Relaxed structures: Pb2SSe

One point defect at a time was put into Pb2SSe: Se-on-S antisite; Se vacancy; Se-on-Pb antisite (next to 5 S and 1 Se). The perfect cell has 32 atoms. Its lattice was held, and the atoms relaxed.

Pb2SSe (P4/nmm), relaxed in r2SCAN (our DFT code):
{"group": "P4/nmm", "origin": 2, "cell": {"a": 4.297, "c": 12.172}, "sites": [["Pb", "2c", 0.25, 0.25, 0.1302], ["Pb", "2c", 0.25, 0.25, 0.6204], ["S", "2c", 0.25, 0.25, 0.3771], ["Se", "2c", 0.25, 0.25, 0.874]]}

Pb2SSe (P4/nmm), relaxed in LAK (VASP):
{"group": "P4/nmm", "origin": 2, "cell": {"a": 4.38, "c": 12.405}, "sites": [["Pb", "2c", 0.25, 0.25, 0.3804], ["Pb", "2c", 0.25, 0.25, 0.8693], ["S", "2c", 0.25, 0.25, 0.6219], ["Se", "2c", 0.25, 0.25, 0.1263]]}

A neutral Se-on-S antisite in Pb2SSe (P4/nmm), 32-atom cell, relaxed in r2SCAN (our DFT code):
{"group": "I4mm", "cell": {"a": 8.595, "c": 24.345}, "sites": [["Pb", "2a", 0, 0, 0.1873], ["Pb", "2a", 0, 0, 0.4373], ["Pb", "2a", 0, 0, 0.6896], ["Pb", "2a", 0, 0, 0.9355], ["Pb", "4b", 0, 0.5, 0.1904], ["Pb", "4b", 0, 0.5, 0.4352], ["Pb", "8c", 0.2466, 0.2466, 0.8148], ["Pb", "8c", 0.2499, 0.2499, 0.5599], ["S", "2a", 0, 0, 0.8135], ["S", "4b", 0, 0.5, 0.3135], ["S", "8c", 0.2499, 0.2499, 0.9368], ["Se", "2a", 0, 0, 0.0608], ["Se", "2a", 0, 0, 0.3131], ["Se", "2a", 0, 0, 0.5631], ["Se", "4b", 0, 0.5, 0.062], ["Se", "8c", 0.25, 0.25, 0.6879]]}

A neutral Se-on-S antisite in Pb2SSe (P4/nmm), 32-atom cell, relaxed in PBEsol (our DFT code):
{"group": "I4mm", "cell": {"a": 8.489, "c": 24.064}, "sites": [["Pb", "2a", 0, 0, 0.1872], ["Pb", "2a", 0, 0, 0.4375], ["Pb", "2a", 0, 0, 0.6898], ["Pb", "2a", 0, 0, 0.9355], ["Pb", "4b", 0, 0.5, 0.1905], ["Pb", "4b", 0, 0.5, 0.4353], ["Pb", "8c", 0.2466, 0.2466, 0.8147], ["Pb", "8c", 0.2499, 0.2499, 0.5599], ["S", "2a", 0, 0, 0.8133], ["S", "4b", 0, 0.5, 0.3135], ["S", "8c", 0.25, 0.25, 0.9368], ["Se", "2a", 0, 0, 0.0608], ["Se", "2a", 0, 0, 0.3129], ["Se", "2a", 0, 0, 0.5633], ["Se", "4b", 0, 0.5, 0.0622], ["Se", "8c", 0.25, 0.25, 0.6878]]}

A neutral Se vacancy in Pb2SSe (P4/nmm), 32-atom cell, relaxed in r2SCAN (our DFT code):
{"group": "I4mm", "cell": {"a": 8.595, "c": 24.345}, "sites": [["Pb", "2a", 0, 0, 0.1867], ["Pb", "2a", 0, 0, 0.4341], ["Pb", "2a", 0, 0, 0.6692], ["Pb", "2a", 0, 0, 0.9338], ["Pb", "4b", 0, 0.5, 0.1924], ["Pb", "4b", 0, 0.5, 0.4365], ["Pb", "8c", 0.2444, 0.2444, 0.5626], ["Pb", "8c", 0.2471, 0.2471, 0.8167], ["S", "2a", 0, 0, 0.3206], ["S", "2a", 0, 0, 0.8177], ["S", "4b", 0, 0.5, 0.3134], ["S", "8c", 0.2497, 0.2497, 0.4353], ["Se", "2a", 0, 0, 0.0645], ["Se", "4b", 0, 0.5, 0.0619], ["Se", "8c", 0.2484, 0.2484, 0.6859]]}

A neutral Se vacancy in Pb2SSe (P4/nmm), 32-atom cell, relaxed in PBEsol (our DFT code):
{"group": "I4mm", "cell": {"a": 8.489, "c": 24.064}, "sites": [["Pb", "2a", 0, 0, 0.1884], ["Pb", "2a", 0, 0, 0.4356], ["Pb", "2a", 0, 0, 0.6711], ["Pb", "2a", 0, 0, 0.9337], ["Pb", "4b", 0, 0.5, 0.1913], ["Pb", "4b", 0, 0.5, 0.4358], ["Pb", "8c", 0.2442, 0.2442, 0.5607], ["Pb", "8c", 0.2476, 0.2476, 0.8153], ["S", "2a", 0, 0, 0.3188], ["S", "2a", 0, 0, 0.815], ["S", "4b", 0, 0.5, 0.314], ["S", "8c", 0.2496, 0.2496, 0.4372], ["Se", "2a", 0, 0, 0.0635], ["Se", "4b", 0, 0.5, 0.0629], ["Se", "8c", 0.2482, 0.2482, 0.6876]]}

A neutral Se-on-Pb antisite (next to 5 S and 1 Se) in Pb2SSe (P4/nmm), 32-atom cell, relaxed in r2SCAN (our DFT code):
{"group": "I4mm", "cell": {"a": 8.595, "c": 24.345}, "sites": [["Pb", "2a", 0, 0, 0.1959], ["Pb", "2a", 0, 0, 0.6964], ["Pb", "2a", 0, 0, 0.934], ["Pb", "4b", 0, 0.5, 0.1925], ["Pb", "4b", 0, 0.5, 0.4359], ["Pb", "8c", 0.2463, 0.2463, 0.0606], ["Pb", "8c", 0.2463, 0.2463, 0.3187], ["S", "2a", 0, 0, 0.3121], ["S", "2a", 0, 0, 0.8082], ["S", "4b", 0, 0.5, 0.312], ["S", "8c", 0.2323, 0.2323, 0.9342], ["Se", "2a", 0, 0, 0.0576], ["Se", "2a", 0, 0, 0.4543], ["Se", "2a", 0, 0, 0.5505], ["Se", "4b", 0, 0.5, 0.06], ["Se", "8c", 0.2497, 0.2497, 0.6841]]}

A neutral Se-on-Pb antisite (next to 5 S and 1 Se) in Pb2SSe (P4/nmm), 32-atom cell, relaxed in PBEsol (our DFT code):
{"group": "I4mm", "cell": {"a": 8.489, "c": 24.064}, "sites": [["Pb", "2a", 0, 0, 0.1959], ["Pb", "2a", 0, 0, 0.6965], ["Pb", "2a", 0, 0, 0.9361], ["Pb", "4b", 0, 0.5, 0.1916], ["Pb", "4b", 0, 0.5, 0.4356], ["Pb", "8c", 0.2467, 0.2467, 0.3178], ["Pb", "8c", 0.2479, 0.2479, 0.0591], ["S", "2a", 0, 0, 0.3163], ["S", "2a", 0, 0, 0.8103], ["S", "4b", 0, 0.5, 0.3128], ["S", "8c", 0.2359, 0.2359, 0.9359], ["Se", "2a", 0, 0, 0.0621], ["Se", "2a", 0, 0, 0.4434], ["Se", "2a", 0, 0, 0.5428], ["Se", "4b", 0, 0.5, 0.0613], ["Se", "8c", 0.2495, 0.2495, 0.6857]]}

A neutral Se-on-Pb antisite (next to 5 S and 1 Se) in Pb2SSe (P4/nmm), 32-atom cell, relaxed in LAK (VASP):
{"group": "I4mm", "cell": {"a": 8.76, "c": 24.81}, "sites": [["Pb", "2a", 0, 0, 0.0524], ["Pb", "2a", 0, 0, 0.3158], ["Pb", "2a", 0, 0, 0.5526], ["Pb", "4b", 0, 0.5, 0.0551], ["Pb", "4b", 0, 0.5, 0.313], ["Pb", "8c", 0.2456, 0.2456, 0.1873], ["Pb", "8c", 0.2466, 0.2466, 0.9297], ["S", "2a", 0, 0, 0.4428], ["S", "2a", 0, 0, 0.9389], ["S", "4b", 0, 0.5, 0.4389], ["S", "8c", 0.2316, 0.2316, 0.3178], ["Se", "2a", 0, 0, 0.1944], ["Se", "2a", 0, 0, 0.7016], ["Se", "2a", 0, 0, 0.7955], ["Se", "4b", 0, 0.5, 0.1919], ["Se", "8c", 0.2499, 0.2499, 0.5673]]}
